Relaxed structures: Ba2SrTi3O9

In Ba2SrTi3O9, every Ti atom was replaced by Zr, Sn, Hf or Pb. Each began in the structure of Ba2SrTi3O9, and the atoms and the lattice relaxed within its symmetry.

Ba2SrTi3O9 (Pm), relaxed in PBEsol:
{"group": "Pm", "cell": {"a": 3.969, "b": 3.931, "c": 11.901, "beta": 90.17}, "sites": [["Ba", "1a", 0.0015, 0, 0.9969], ["Ba", "1a", 0.0026, 0, 0.3348], ["O", "1a", 0.4868, 0, 0.8314], ["O", "1a", 0.4888, 0, 0.51], ["O", "1a", 0.4889, 0, 0.1704], ["O", "1b", 0.4837, 0.5, 0.6701], ["O", "1b", 0.4913, 0.5, 0.0039], ["O", "1b", 0.4918, 0.5, 0.3411], ["O", "1b", 0.9843, 0.5, 0.8302], ["O", "1b", 0.9851, 0.5, 0.1699], ["O", "1b", 0.9854, 0.5, 0.51], ["Sr", "1a", 0.0106, 0, 0.6644], ["Ti", "1b", 0.5122, 0.5, 0.1622], ["Ti", "1b", 0.5122, 0.5, 0.8249], ["Ti", "1b", 0.5145, 0.5, 0.5001]]}

Ba2SrZr3O9 (Pmm2), relaxed in PBEsol:
{"group": "Pmm2", "cell": {"a": 4.162, "b": 12.48, "c": 4.174}, "sites": [["Ba", "2g", 0, 0.3319, 0.0023], ["O", "1b", 0, 0.5, 0.4928], ["O", "1c", 0.5, 0, 0.4658], ["O", "1d", 0.5, 0.5, 0.9949], ["O", "2g", 0, 0.1618, 0.4815], ["O", "2h", 0.5, 0.1634, 0.9929], ["O", "2h", 0.5, 0.3323, 0.4902], ["Sr", "1a", 0, 0, 0.0479], ["Zr", "1d", 0.5, 0.5, 0.4976], ["Zr", "2h", 0.5, 0.1644, 0.5033]]}

Ba2SrZr3O9 (Pmm2), relaxed in r2SCAN:
{"group": "Pmm2", "cell": {"a": 4.186, "b": 12.556, "c": 4.188}, "sites": [["Ba", "2g", 0, 0.3318, 0.9978], ["O", "1b", 0, 0.5, 0.4951], ["O", "1c", 0.5, 0, 0.4816], ["O", "1d", 0.5, 0.5, 0.9955], ["O", "2g", 0, 0.1615, 0.4899], ["O", "2h", 0.5, 0.1618, 0.9943], ["O", "2h", 0.5, 0.3322, 0.494], ["Sr", "1a", 0, 0, 0.0207], ["Zr", "1d", 0.5, 0.5, 0.4962], ["Zr", "2h", 0.5, 0.1639, 0.4992]]}

Ba2SrSn3O9 (P4/mmm), relaxed in PBEsol:
{"group": "P4/mmm", "cell": {"a": 4.101, "c": 12.3}, "sites": [["Ba", "2g", 0, 0, 0.1688], ["O", "1d", 0.5, 0.5, 0.5], ["O", "2f", 0, 0.5, 0], ["O", "2h", 0.5, 0.5, 0.1679], ["O", "4i", 0, 0.5, 0.3386], ["Sn", "1c", 0.5, 0.5, 0], ["Sn", "2h", 0.5, 0.5, 0.3357], ["Sr", "1b", 0, 0, 0.5]]}

Ba2SrSn3O9 (P2/m), held on the lattice of Ba2SrTi3O9, relaxed in PBEsol:
{"group": "P2/m", "cell": {"a": 3.969, "b": 3.931, "c": 11.902, "beta": 90.17}, "sites": [["Ba", "2m", 0.4999, 0, 0.8309], ["O", "1a", 0, 0, 0], ["O", "1e", 0.5, 0.5, 0], ["O", "1f", 0, 0.5, 0.5], ["O", "2m", 0.0006, 0, 0.3389], ["O", "2n", 0.0001, 0.5, 0.1678], ["O", "2n", 0.4998, 0.5, 0.6607], ["Sn", "1b", 0, 0.5, 0], ["Sn", "2n", 0.0002, 0.5, 0.3354], ["Sr", "1g", 0.5, 0, 0.5]]}

Ba2SrSn3O9 (P2/m), held on the lattice of Ba2SrTi3O9, relaxed in r2SCAN:
{"group": "P2/m", "cell": {"a": 4.003, "b": 3.945, "c": 12.019, "beta": 90.26}, "sites": [["Ba", "2m", 0.4999, 0, 0.8309], ["O", "1a", 0, 0, 0], ["O", "1e", 0.5, 0.5, 0], ["O", "1f", 0, 0.5, 0.5], ["O", "2m", 0.0007, 0, 0.3388], ["O", "2n", 0.0002, 0.5, 0.168], ["O", "2n", 0.4997, 0.5, 0.6605], ["Sn", "1b", 0, 0.5, 0], ["Sn", "2n", 0.0002, 0.5, 0.3357], ["Sr", "1g", 0.5, 0, 0.5]]}
